Relaxed structures: AgCo2Al3

In AgCo2Al3, every Ag atom was replaced by Ni or Cu. Each began in the structure of AgCo2Al3, and the atoms and the lattice relaxed within its symmetry.

AgCo2Al3 (P4/mmm), relaxed in MS-B86bl (VASP):
{"group": "P4/mmm", "cell": {"a": 2.822, "c": 9.782}, "sites": [["Ag", "1a", 0, 0, 0], ["Al", "1d", 0.5, 0.5, 0.5], ["Al", "2h", 0.5, 0.5, 0.2055], ["Co", "2g", 0, 0, 0.3502]]}

AgCo2Al3 (P4/mmm), relaxed in HISS (our DFT code):
{"group": "P4/mmm", "cell": {"a": 2.772, "c": 9.997}, "sites": [["Ag", "1a", 0, 0, 0], ["Al", "1d", 0.5, 0.5, 0.5], ["Al", "2h", 0.5, 0.5, 0.2151], ["Co", "2g", 0, 0, 0.3537]]}

AgCo2Al3 (P4/mmm), relaxed in HSE06 (our DFT code):
{"group": "P4/mmm", "cell": {"a": 2.78, "c": 10.035}, "sites": [["Ag", "1a", 0, 0, 0], ["Al", "1d", 0.5, 0.5, 0.5], ["Al", "2h", 0.5, 0.5, 0.2129], ["Co", "2g", 0, 0, 0.3534]]}

AgCo2Al3 (P4/mmm), relaxed in WC (SIESTA):
{"group": "P4/mmm", "cell": {"a": 2.831, "c": 9.692}, "sites": [["Ag", "1a", 0, 0, 0], ["Al", "1d", 0.5, 0.5, 0.5], ["Al", "2h", 0.5, 0.5, 0.2055], ["Co", "2g", 0, 0, 0.3496]]}

NiCo2Al3 (P4/mmm), relaxed in MS-B86bl (VASP):
{"group": "P4/mmm", "cell": {"a": 2.835, "c": 8.635}, "sites": [["Al", "1d", 0.5, 0.5, 0.5], ["Al", "2h", 0.5, 0.5, 0.1687], ["Co", "2g", 0, 0, 0.3339], ["Ni", "1a", 0, 0, 0]]}

NiCo2Al3 (P4/mmm), relaxed in WC (SIESTA):
{"group": "P4/mmm", "cell": {"a": 2.827, "c": 8.664}, "sites": [["Al", "1d", 0.5, 0.5, 0.5], ["Al", "2h", 0.5, 0.5, 0.1695], ["Co", "2g", 0, 0, 0.3338], ["Ni", "1a", 0, 0, 0]]}

CuCo2Al3 (P4/mmm), relaxed in MS-B86bl (VASP):
{"group": "P4/mmm", "cell": {"a": 2.833, "c": 8.917}, "sites": [["Al", "1d", 0.5, 0.5, 0.5], ["Al", "2h", 0.5, 0.5, 0.1792], ["Co", "2g", 0, 0, 0.3386], ["Cu", "1a", 0, 0, 0]]}

CuCo2Al3 (P4/mmm), relaxed in HISS (our DFT code):
{"group": "P4/mmm", "cell": {"a": 2.792, "c": 8.941}, "sites": [["Al", "1d", 0.5, 0.5, 0.5], ["Al", "2h", 0.5, 0.5, 0.1851], ["Co", "2g", 0, 0, 0.3404], ["Cu", "1a", 0, 0, 0]]}

CuCo2Al3 (P4/mmm), relaxed in WC (SIESTA):
{"group": "P4/mmm", "cell": {"a": 2.832, "c": 8.914}, "sites": [["Al", "1d", 0.5, 0.5, 0.5], ["Al", "2h", 0.5, 0.5, 0.1801], ["Co", "2g", 0, 0, 0.3383], ["Cu", "1a", 0, 0, 0]]}

CuCo2Al3 (P4/mmm), held on the lattice of AgCo2Al3, relaxed in r2SCAN (our DFT code):
{"group": "P4/mmm", "cell": {"a": 2.808, "c": 9.826}, "sites": [["Al", "1d", 0.5, 0.5, 0.5], ["Al", "2h", 0.5, 0.5, 0.1909], ["Co", "2g", 0, 0, 0.3427], ["Cu", "1a", 0, 0, 0]]}

CuCo2Al3 (P4/mmm), held on the lattice of AgCo2Al3, relaxed in PBEsol (our DFT code):
{"group": "P4/mmm", "cell": {"a": 2.816, "c": 9.695}, "sites": [["Al", "1d", 0.5, 0.5, 0.5], ["Al", "2h", 0.5, 0.5, 0.1891], ["Co", "2g", 0, 0, 0.3416], ["Cu", "1a", 0, 0, 0]]}

CuCo2Al3 (P4/mmm), held on the lattice of AgCo2Al3, relaxed in MS-B86bl (VASP):
{"group": "P4/mmm", "cell": {"a": 2.822, "c": 9.778}, "sites": [["Al", "1d", 0.5, 0.5, 0.5], ["Al", "2h", 0.5, 0.5, 0.1891], ["Co", "2g", 0, 0, 0.342], ["Cu", "1a", 0, 0, 0]]}

CuCo2Al3 (P4/mmm), held on the lattice of AgCo2Al3, relaxed in HSE06 (our DFT code):
{"group": "P4/mmm", "cell": {"a": 2.78, "c": 10.037}, "sites": [["Al", "1d", 0.5, 0.5, 0.5], ["Al", "2h", 0.5, 0.5, 0.201], ["Co", "2g", 0, 0, 0.3471], ["Cu", "1a", 0, 0, 0]]}

CuCo2Al3 (P4/mmm), held on the lattice of AgCo2Al3, relaxed in WC (SIESTA):
{"group": "P4/mmm", "cell": {"a": 2.831, "c": 9.693}, "sites": [["Al", "1d", 0.5, 0.5, 0.5], ["Al", "2h", 0.5, 0.5, 0.1881], ["Co", "2g", 0, 0, 0.3411], ["Cu", "1a", 0, 0, 0]]}
